Relaxed structures: MnAl

In MnAl, every Al atom was replaced by Co, Zn, Ga or In. Each began in the structure of MnAl, and the atoms and the lattice relaxed within its symmetry.

MnCo (Pm-3m), spin-polarized, relaxed in LDA (our DFT code):
{"group": "Pm-3m", "cell": {"a": 2.775}, "sites": [["Co", "1b", 0.5, 0.5, 0.5], ["Mn", "1a", 0, 0, 0]]}

MnCo (Pm-3m), spin-polarized, relaxed in HISS (our DFT code) (doubtful):
{"group": "Pm-3m", "cell": {"a": 3.125}, "sites": [["Co", "1b", 0.5, 0.5, 0.5], ["Mn", "1a", 0, 0, 0]]}

MnZn (Pm-3m), spin-polarized, relaxed in r2SCAN (our DFT code):
{"group": "Pm-3m", "cell": {"a": 3.065}, "sites": [["Mn", "1a", 0, 0, 0], ["Zn", "1b", 0.5, 0.5, 0.5]]}

MnZn (Pm-3m), spin-polarized, relaxed in LDA (our DFT code):
{"group": "Pm-3m", "cell": {"a": 2.893}, "sites": [["Mn", "1a", 0, 0, 0], ["Zn", "1b", 0.5, 0.5, 0.5]]}

MnZn (Pm-3m), spin-polarized, relaxed in HISS (our DFT code):
{"group": "Pm-3m", "cell": {"a": 3.158}, "sites": [["Mn", "1a", 0, 0, 0], ["Zn", "1b", 0.5, 0.5, 0.5]]}

MnGa (Pm-3m), spin-polarized, unstable to distortion according to a learned potential, relaxed in LDA (our DFT code):
{"group": "Pm-3m", "cell": {"a": 2.873}, "sites": [["Ga", "1b", 0.5, 0.5, 0.5], ["Mn", "1a", 0, 0, 0]]}

MnGa (Pm-3m), spin-polarized, unstable to distortion according to a learned potential, relaxed in HISS (our DFT code):
{"group": "Pm-3m", "cell": {"a": 3.24}, "sites": [["Ga", "1b", 0.5, 0.5, 0.5], ["Mn", "1a", 0, 0, 0]]}

MnIn (Pm-3m), spin-polarized, not the ground state, unstable to distortion according to a learned potential, relaxed in r2SCAN (our DFT code):
{"group": "Pm-3m", "cell": {"a": 3.308}, "sites": [["In", "1b", 0.5, 0.5, 0.5], ["Mn", "1a", 0, 0, 0]]}

MnIn (Pm-3m), spin-polarized, not the ground state, unstable to distortion according to a learned potential, relaxed in PBEsol (VASP):
{"group": "Pm-3m", "cell": {"a": 3.222}, "sites": [["In", "1b", 0.5, 0.5, 0.5], ["Mn", "1a", 0, 0, 0]]}

MnIn (Pm-3m), spin-polarized, not the ground state, unstable to distortion according to a learned potential, relaxed in LDA (our DFT code):
{"group": "Pm-3m", "cell": {"a": 3.15}, "sites": [["In", "1b", 0.5, 0.5, 0.5], ["Mn", "1a", 0, 0, 0]]}

MnIn (Pm-3m), spin-polarized, not the ground state, unstable to distortion according to a learned potential, relaxed in HISS (our DFT code):
{"group": "Pm-3m", "cell": {"a": 3.491}, "sites": [["In", "1b", 0.5, 0.5, 0.5], ["Mn", "1a", 0, 0, 0]]}

MnIn (Pm-3m), spin-polarized, not the ground state, unstable to distortion according to a learned potential, relaxed in HSE06 (our DFT code):
{"group": "Pm-3m", "cell": {"a": 3.463}, "sites": [["In", "1b", 0.5, 0.5, 0.5], ["Mn", "1a", 0, 0, 0]]}

MnZn (Pm-3m), held on the lattice of MnAl, spin-polarized, relaxed in r2SCAN (our DFT code):
{"group": "Pm-3m", "cell": {"a": 3.026}, "sites": [["Mn", "1a", 0, 0, 0], ["Zn", "1b", 0.5, 0.5, 0.5]]}

MnZn (Pm-3m), held on the lattice of MnAl, spin-polarized, relaxed in PBEsol (VASP):
{"group": "Pm-3m", "cell": {"a": 2.915}, "sites": [["Mn", "1a", 0, 0, 0], ["Zn", "1b", 0.5, 0.5, 0.5]]}

MnZn (Pm-3m), held on the lattice of MnAl, spin-polarized, relaxed in LDA (our DFT code):
{"group": "Pm-3m", "cell": {"a": 2.881}, "sites": [["Mn", "1a", 0, 0, 0], ["Zn", "1b", 0.5, 0.5, 0.5]]}

MnZn (Pm-3m), held on the lattice of MnAl, spin-polarized, relaxed in HISS (our DFT code):
{"group": "Pm-3m", "cell": {"a": 3.118}, "sites": [["Mn", "1a", 0, 0, 0], ["Zn", "1b", 0.5, 0.5, 0.5]]}

MnZn (Pm-3m), held on the lattice of MnAl, spin-polarized, relaxed in HSE06 (our DFT code):
{"group": "Pm-3m", "cell": {"a": 3.101}, "sites": [["Mn", "1a", 0, 0, 0], ["Zn", "1b", 0.5, 0.5, 0.5]]}
